Computed properties of Ga13N2 (R-3m)

This crystal was modelled from B13C2 (R-3m) by replacing B by Ga, then replacing C by N.

How was it computed?
r2SCAN: meta-GGA DFT (our DFT code), gave the structure
PBEsol: plane-wave DFT (our DFT code), relaxed for itself
PET-OMat-S: machine-learned potential, relaxed for itself

Computing times, on virtual CPUs of a shared AMD EPYC server
Method | k-points | One run
r2SCAN (our DFT code) | 6×6×6 | 80 s on 1 CPU
PBEsol (our DFT code) | 6×6×6 | 58 s on 1 CPU
r2SCAN+SOC (our DFT code) | 6×6×6 | 67 s on 4 CPUs
TASK (VASP) | 6×6×6 | not given
PET-OMat-S | n/a | under 1 s on 1 CPU
One run is the wall time to compute the 15-atom cell from scratch, at fixed geometry with those k-points, plus any analysis of its bands, orbitals and charges, which differs between methods.

A machine-learned potential finds that this structure, once disturbed, distorts and gains at least 19 meV per atom. The density of states is a broadened average over interpolated bands, and can be 20% or more from the value at the Fermi level itself.

What does the calculation predict?
Formation energy (eV/atom): r2SCAN gives 0.034, PBEsol gives 0.061, PET-OMat-S gives 0.061
Volume per atom (Å³): r2SCAN gives 19.18, PBEsol gives 19.09, PET-OMat-S gives 20.48
Bulk modulus (GPa): r2SCAN gives 75, PBEsol gives 71, PET-OMat-S gives 54
Density of states within 0.4 eV of E_F (states/eV per atom): r2SCAN gives 0.18, PBEsol gives 0.21

It has no band gap in r2SCAN, and the states at the Fermi level are mainly Ga p and Ga s.

What is known of its stability?
At 0 K, PBEsol finds it unstable, with imaginary vibration at the zone centre (down to 102i cm⁻¹). In r2SCAN it is unstable against its elements.

Where are the atoms?
The crystal is trigonal (R-3m). Its primitive cell in extended XYZ format, in Å:
15
Lattice="3.7193 2.1473 6.0031 -3.7193 2.1473 6.0031 0 -4.2947 6.0031" pbc="T T T"
Ga 0 0 0
Ga 1.313 -0.758 7.022
Ga -1.313 0.758 10.988
Ga 0 1.516 7.022
Ga 0 -1.516 10.988
Ga -1.313 -0.758 7.022
Ga 1.313 0.758 10.988
Ga -2.1 1.212 8.564
Ga 2.1 -1.212 9.445
Ga 0 -2.425 8.564
Ga 0 2.425 9.445
Ga 2.1 1.212 8.564
Ga -2.1 -1.212 9.445
N 0 0 1.954
N 0 0 16.055